Crystal record: TaNbW2S8 (Pm)

This crystal was modelled from TaNbW2O8 (Pm; itself made from NbO2 by substitution) by replacing O by S.

Method
Our DFT code relaxed the cell in r2SCAN, with our DFT code's soft PAW datasets, plane waves to 500 eV, Gaussian smearing of 0.1 eV. A copy was also relaxed with PBEsol (VASP) and the machine-learned potential PET-OMAD-S.

Computing times, on virtual CPUs of a shared Intel Xeon (Granite Rapids) server
Method | k-points | One run
r2SCAN (our DFT code) | 6×10×3 | 2.7 min on 2 CPUs
r2SCAN (VASP) | 6×10×3 | not given
PBEsol (VASP) | 6×10×3 | not given
r2SCAN (our DFT code, second run) | 6×10×3 | 1.9 min on 1 CPU
PET-OMAD-S | n/a | under 1 s on 1 CPU
One run is the wall time to compute the 12-atom cell from scratch, at fixed geometry with those k-points, plus any analysis of its bands, orbitals and charges, which differs between methods.

A machine-learned potential finds that this structure, once disturbed, distorts and gains at least 25 meV per atom. The density of states is a broadened average over interpolated bands, and can be 20% or more from the value at the Fermi level itself. The formation energy's elemental references include the S8 molecule.

Properties
Method | Formation energy (eV/atom) | Volume per atom (Å³) | Bulk modulus (GPa) | Density of states within 0.4 eV of E_F (states/eV per atom)
r2SCAN | −0.796 | 18.61 | n/a | 0.50
PBEsol | −0.732 | 17.66 | n/a | 0.49
PET-OMAD-S | n/a | 17.78 | 33 | n/a

It has no band gap in r2SCAN, and the states at the Fermi level are mainly W d, S p and Nb d.

Stability
At 0 K, PET-OMAD-S finds it unstable, with imaginary vibration in a supercell of 24 atoms (down to 103i cm⁻¹).

Structure
The crystal is monoclinic (Pm). Its primitive cell in POSCAR format:
TaNbW2S8
1.0
0.0027 0 -5.5704
0 -3.2745 0
-12.2401 0 0.0071
S Nb Ta W
8 1 1 2
Direct
0.7639 0 0.341
0.7469 0.5 0.0803
0.2441 0 0.167
0.2581 0.5 0.4246
0.7579 0 0.8261
0.7325 0.5 0.5831
0.2322 0 0.6677
0.2616 0.5 0.9104
0.4988 0.5 0.2555
0.002 0 0.9958
0.5023 0.5 0.7438
0.9997 0 0.5046